Cubic SrYGa4 from first principles

This crystal was built from SrYAl4 (F-43m) by replacing Al by Ga.

r2SCAN: meta-GGA DFT (our DFT code), gave the structure
HSE06: hybrid DFT (our DFT code), relaxed for itself
PBEsol: plane-wave DFT (our DFT code), relaxed for itself
SevenNet-l3i5: machine-learned potential, relaxed for itself

Computing times, on virtual CPUs of a shared AMD EPYC server
Method | k-points | One run
r2SCAN (our DFT code) | 8×8×8 | 32 s on 1 CPU
PBEsol (our DFT code) | 8×8×8 | 19 s on 1 CPU
r2SCAN+D3(BJ) (our DFT code) | 8×8×8 | 22 s on 1 CPU
HSE06 (our DFT code) | 7×7×7 | 62 s on 6 CPUs
SevenNet-l3i5 | n/a | 1 s on 1 CPU
One run is the wall time to compute the 6-atom cell from scratch, at fixed geometry with those k-points, plus any analysis of its bands, orbitals and charges, which differs between methods.

HSE06 tends to make a metal's bands too wide and its moments too large, so a GGA is often nearer to measurement. The density of states is a broadened average over interpolated bands, and can be 20% or more from the value at the Fermi level itself.

Formation energy (eV/atom): r2SCAN gives −0.493, HSE06 gives −0.481, PBEsol gives −0.497, SevenNet-l3i5 gives −0.471
Volume per atom (Å³): r2SCAN gives 20.81, HSE06 gives 21.17, PBEsol gives 20.26, SevenNet-l3i5 gives 21.75
Bulk modulus (GPa): HSE06 gives 61, PBEsol gives 65, SevenNet-l3i5 gives 58
Density of states within 0.4 eV of E_F (states/eV per atom): r2SCAN gives 0.45, HSE06 gives 0.40, PBEsol gives 0.49

It has no band gap in r2SCAN, and the states at the Fermi level are mainly Ga p and Y d. It has none in HSE06 either. VdW-DF2 in the program VASP disagrees on the volume per atom, giving 23.66 Å³.

At 0 K, r2SCAN finds no imaginary vibration at the zone centre.

The crystal is cubic (F-43m). Its primitive cell in extended XYZ format, in Å:
6
Lattice="-3.9668 -2.805 -2.805 0 -5.61 0 -3.9668 -2.805 2.805" pbc="T T T"
Ga -2.979 -7.007 0
Ga -4.955 -5.61 1.398
Ga -2.979 -4.212 0
Ga -4.955 -5.61 -1.398
Sr 0 0 0
Y -5.95 -8.415 0